Relaxed structures: Mo6InAs

In Mo6InAs, every In atom was replaced by Ga or Sn. Each began in the structure of Mo6InAs, and the atoms and the lattice relaxed within its symmetry.

Mo6GaAs (Pm-3), relaxed in PBE (VASP):
{"group": "Pm-3", "cell": {"a": 4.96}, "sites": [["As", "1a", 0, 0, 0], ["Ga", "1b", 0.5, 0.5, 0.5], ["Mo", "6g", 0, 0.25, 0.5]]}
